Relaxed structures: LuScSi2O7

Biaxial strain was applied to LuScSi2O7 in the (001) plane. Positive strain is tensile. Indices refer to the conventional cell of the ordered crystal (C2). The atoms and the rest of the lattice relaxed, so that the only stress is the imposed one.

LuScSi2O7 (C2), relaxed in PBEsol (VASP):
{"group": "C2", "cell": {"a": 6.595, "b": 8.617, "c": 4.702, "beta": 102.11}, "sites": [["Lu", "2a", 0, 0.6967, 0], ["O", "2b", 0, 0.9771, 0.5], ["O", "4c", 0.1085, 0.5022, 0.2796], ["O", "4c", 0.226, 0.1587, 0.2191], ["O", "4c", 0.2481, 0.8466, 0.2111], ["Sc", "2a", 0, 0.3125, 0], ["Si", "4c", 0.2241, 0.9993, 0.4101]]}

LuScSi2O7 (C2), -3% biaxial strain in the (001) plane, relaxed in PBEsol (VASP):
{"group": "C2", "cell": {"a": 6.397, "b": 8.358, "c": 4.834, "beta": 101.13}, "sites": [["Lu", "2a", 0, 0.6997, 0], ["O", "2b", 0, 0.9746, 0.5], ["O", "4c", 0.1062, 0.5037, 0.2799], ["O", "4c", 0.2279, 0.1616, 0.2238], ["O", "4c", 0.2471, 0.3428, 0.7805], ["Sc", "2a", 0, 0.3106, 0], ["Si", "4c", 0.2309, 0.9995, 0.4156]]}

LuScSi2O7 (C2), -1.5% biaxial strain in the (001) plane, relaxed in PBEsol (VASP):
{"group": "C2", "cell": {"a": 6.496, "b": 8.488, "c": 4.768, "beta": 101.63}, "sites": [["Lu", "2a", 0, 0.6982, 0], ["O", "2b", 0, 0.9758, 0.5], ["O", "4c", 0.1074, 0.5029, 0.2796], ["O", "4c", 0.2271, 0.1601, 0.2216], ["O", "4c", 0.2494, 0.3448, 0.7846], ["Sc", "2a", 0, 0.3115, 0], ["Si", "4c", 0.2275, 0.9994, 0.413]]}

LuScSi2O7 (C2), +1.5% biaxial strain in the (001) plane, relaxed in PBEsol (VASP):
{"group": "C2", "cell": {"a": 6.694, "b": 8.746, "c": 4.636, "beta": 102.58}, "sites": [["Lu", "2a", 0, 0.6952, 0], ["O", "2b", 0, 0.9786, 0.5], ["O", "4c", 0.1095, 0.5015, 0.2797], ["O", "4c", 0.2247, 0.1574, 0.2164], ["O", "4c", 0.2453, 0.8482, 0.207], ["Sc", "2a", 0, 0.3136, 0], ["Si", "4c", 0.2207, 0.9993, 0.407]]}

LuScSi2O7 (C2), +3% biaxial strain in the (001) plane, relaxed in PBEsol (VASP):
{"group": "C2", "cell": {"a": 6.793, "b": 8.875, "c": 4.571, "beta": 103.04}, "sites": [["Lu", "2a", 0, 0.6938, 0], ["O", "2b", 0, 0.98, 0.5], ["O", "4c", 0.1106, 0.5009, 0.28], ["O", "4c", 0.2231, 0.1561, 0.2135], ["O", "4c", 0.2423, 0.8495, 0.2029], ["Sc", "2a", 0, 0.3148, 0], ["Si", "4c", 0.2174, 0.9992, 0.4037]]}

LuScSi2O7 (C2), +3% biaxial strain in the (001) plane, other dimensions held, relaxed in PBEsol (VASP):
{"group": "C2", "cell": {"a": 6.793, "b": 8.875, "c": 4.709, "beta": 102.46}, "sites": [["Lu", "2a", 0, 0.6925, 0], ["O", "2b", 0, 0.9826, 0.5], ["O", "4c", 0.1122, 0.5006, 0.2826], ["O", "4c", 0.2241, 0.1555, 0.2147], ["O", "4c", 0.2419, 0.8497, 0.2052], ["Sc", "2a", 0, 0.3147, 0], ["Si", "4c", 0.2187, 0.9993, 0.4059]]}
